Tetragonal W5As4 from first principles

The starting structure is a calculated one from the Alexandria database (agm002136180).

How was it computed?
r2SCAN: meta-GGA DFT (our DFT code), gave the structure
HSE06: hybrid DFT (our DFT code), at the r2SCAN geometry
PBEsol: plane-wave DFT (our DFT code), relaxed for itself
PET-MAD-S 1.6: machine-learned potential, relaxed for itself

Computing times, on virtual CPUs of a shared AMD EPYC server
Method | k-points | One run
r2SCAN (our DFT code) | 10×10×10 | 2.2 min on 2 CPUs
r2SCAN (VASP) | 10×10×10 | not given
PBEsol (our DFT code) | 10×10×10 | 90 s on 1 CPU
r2SCAN+SOC (our DFT code) | 10×10×10 | 2.7 min on 4 CPUs
HSE06 (our DFT code) | 10×10×10 | 4.7 min on 16 CPUs
HISS (our DFT code) | 10×10×10 | 1.9 min on 16 CPUs
PET-MAD-S 1.6 | n/a | under 1 s on 1 CPU
One run is the wall time to compute the 9-atom cell from scratch, at fixed geometry with those k-points, plus any analysis of its bands, orbitals and charges, which differs between methods.

HSE06 tends to make a metal's bands too wide and its moments too large, so a GGA is often nearer to measurement. The density of states is a broadened average over interpolated bands, and can be 20% or more from the value at the Fermi level itself.

Where are the atoms?
The crystal is tetragonal (I4/m). Its primitive cell in POSCAR format:
W5As4
1.0
0 0 -3.2928
4.8096 -4.8096 -1.6464
-4.8096 -4.8096 1.6464
As W
4 5
Direct
0.7123 0.2317 0.6562
0.2877 0.7683 0.3438
0.9439 0.3438 0.2317
0.0561 0.6562 0.7683
0 0 0
0.6207 0.081 0.3224
0.3793 0.919 0.6776
0.7017 0.6776 0.081
0.2983 0.3224 0.919

What is known of its stability?
At 0 K, PBEsol finds no imaginary vibration at the zone centre.

What does the calculation predict?
Property | r2SCAN | HSE06 | PBEsol | PET-MAD-S 1.6
Formation energy (eV/atom) | −0.049 | n/a | −0.074 | −0.035
Volume per atom (Å³) | 16.93 | n/a | 16.62 | 16.73
Bulk modulus (GPa) | n/a | n/a | 187 | 169
Density of states at E_F (states/eV per atom) | 0.37 | 0.30 | 0.40 | n/a
Shear modulus (GPa) | n/a | n/a | 99 | 87
Debye temperature from elasticity (K) | n/a | n/a | 352 | 329
Highest phonon at Γ (cm⁻¹) | n/a | n/a | 311 | 301

It has no band gap in r2SCAN, and the states at the Fermi level are mainly W d. It has none in HSE06 or HISS either.